Relaxed structures: NbPd

Films of NbPd with (110) faces were cut to different thicknesses. Each has the bulk's composition, and bare surfaces. Indices refer to the conventional cell of the ordered crystal (P4/mmm). On the cubic axes of the simpler crystal in which Nb and Pd aren't told apart, (110) is of the type {100}. The in-plane lattice was held at the bulk's, and all atoms relaxed.

The (110) surface of NbPd (P4/mmm), 5.9 Å film, relaxed in r2SCAN (VASP):
6
Lattice="4.1091 0 0 0 3.9589 0 0 0 16.93" pbc="T T F"
Pd 2.055 0 6.543
Nb 0 1.979 6.622
Nb 0 0 8.465
Pd 2.055 1.979 8.465
Nb 0 1.979 10.308
Pd 2.055 0 10.387

The (110) surface of NbPd (P4/mmm), 5.9 Å film, relaxed in PBEsol (GPAW):
6
Lattice="4.068 0 0 0 3.9305 0 0 0 16.93" pbc="T T F"
Pd 2.034 0 6.558
Nb 0 1.965 6.627
Nb 0 0 8.465
Pd 2.034 1.965 8.465
Nb 0 1.965 10.303
Pd 2.034 0 10.372

The (110) surface of NbPd (P4/mmm), 7.9 Å film, relaxed in r2SCAN (VASP):
8
Lattice="4.1091 0 0 0 3.9589 0 0 0 18.895" pbc="T T F"
Pd 2.055 0 6.543
Nb 0 1.979 6.576
Pd 2.055 1.979 8.429
Nb 0 0 8.455
Nb 0 1.979 10.44
Pd 2.055 0 10.466
Nb 0 0 12.319
Pd 2.055 1.979 12.352

The (110) surface of NbPd (P4/mmm), 7.9 Å film, relaxed in PBEsol (GPAW):
8
Lattice="4.068 0 0 0 3.9305 0 0 0 18.895" pbc="T T F"
Pd 2.034 0 6.564
Nb 0 1.965 6.588
Pd 2.034 1.965 8.436
Nb 0 0 8.465
Nb 0 1.965 10.43
Pd 2.034 0 10.459
Nb 0 0 12.307
Pd 2.034 1.965 12.331

The (110) surface of NbPd (P4/mmm), 9.8 Å film, relaxed in r2SCAN (VASP):
10
Lattice="4.1091 0 0 0 3.9589 0 0 0 20.86" pbc="T T F"
Pd 2.055 0 6.551
Nb 0 1.979 6.578
Nb 0 0 8.413
Pd 2.055 1.979 8.445
Pd 2.055 0 10.43
Nb 0 1.979 10.43
Nb 0 0 12.447
Pd 2.055 1.979 12.415
Pd 2.055 0 14.309
Nb 0 1.979 14.282

The (110) surface of NbPd (P4/mmm), 9.8 Å film, relaxed in PBEsol (GPAW):
10
Lattice="4.068 0 0 0 3.9305 0 0 0 20.86" pbc="T T F"
Pd 2.034 0 6.579
Nb 0 1.965 6.6
Nb 0 0 8.432
Pd 2.034 1.965 8.459
Pd 2.034 0 10.43
Nb 0 1.965 10.43
Nb 0 0 12.429
Pd 2.034 1.965 12.401
Pd 2.034 0 14.281
Nb 0 1.965 14.261

The (110) surface of NbPd (P4/mmm), 11.8 Å film, relaxed in r2SCAN (VASP):
12
Lattice="4.1091 0 0 0 3.9589 0 0 0 22.8251" pbc="T T F"
Pd 2.055 0 6.533
Nb 0 1.979 6.575
Nb 0 0 8.421
Pd 2.055 1.979 8.424
Pd 2.055 0 10.432
Nb 0 1.979 10.403
Nb 0 0 12.422
Pd 2.055 1.979 12.393
Pd 2.055 0 14.401
Nb 0 1.979 14.404
Nb 0 0 16.25
Pd 2.055 1.979 16.292

The (110) surface of NbPd (P4/mmm), 11.8 Å film, relaxed in PBEsol (GPAW):
12
Lattice="4.068 0 0 0 3.9305 0 0 0 22.8251" pbc="T T F"
Pd 2.034 0 6.565
Nb 0 1.965 6.601
Nb 0 0 8.444
Pd 2.034 1.965 8.444
Pd 2.034 0 10.438
Nb 0 1.965 10.405
Nb 0 0 12.42
Pd 2.034 1.965 12.387
Pd 2.034 0 14.381
Nb 0 1.965 14.381
Nb 0 0 16.224
Pd 2.034 1.965 16.26
